Trigonal Pt2Cu3Al2 from first principles

The starting structure is that of Cu (Fm-3m), with 2/7 of the Cu replaced by Al and 2/7 of the Cu replaced by Pt in one ordered arrangement.

VASP relaxed the cell in r2SCAN, with PBE PAW potentials (Al, Cu, Pt), a 500 eV cutoff, Gaussian smearing of 0.1 eV. A copy was also relaxed with the machine-learned potential PET-OMAD-S.

Computing times, on virtual CPUs of a shared Intel Xeon server
Method | k-points | One run
r2SCAN (VASP) | 15×15×15 | 4 min on 16 CPUs
PET-OMAD-S | n/a | under 1 s on 1 CPU
One run is the wall time to compute the 7-atom cell from scratch, at fixed geometry with those k-points, plus any analysis of its bands, orbitals and charges, which differs between methods.

The density of states is a broadened average over interpolated bands, and can be 20% or more from the value at the Fermi level itself.

The crystal is trigonal (R3m). Its primitive cell in POSCAR format:
Pt2Cu3Al2
1.0
-2.7668 0 0
1.3834 -2.3961 0
1.3834 0.7987 14.4526
Al Cu Pt
2 3 2
Direct
0.2831 0.1415 0.4246
0.4296 0.7148 0.1445
0.0046 0.0023 0.0069
0.1428 0.5714 0.7143
0.8571 0.4285 0.2856
0.5727 0.2864 0.8591
0.71 0.855 0.565

Property | r2SCAN | PET-OMAD-S
Formation energy (eV/atom) | −0.245 | −0.230
Volume per atom (Å³) | 13.69 | 13.51
Bulk modulus (GPa) | n/a | 160
Density of states at E_F (states/eV per atom) | 0.40 | n/a

It has no band gap in r2SCAN, and the states at the Fermi level are mainly Pt d and Cu d.

At 0 K, PET-OMAD-S finds no imaginary vibration in a supercell of 28 atoms.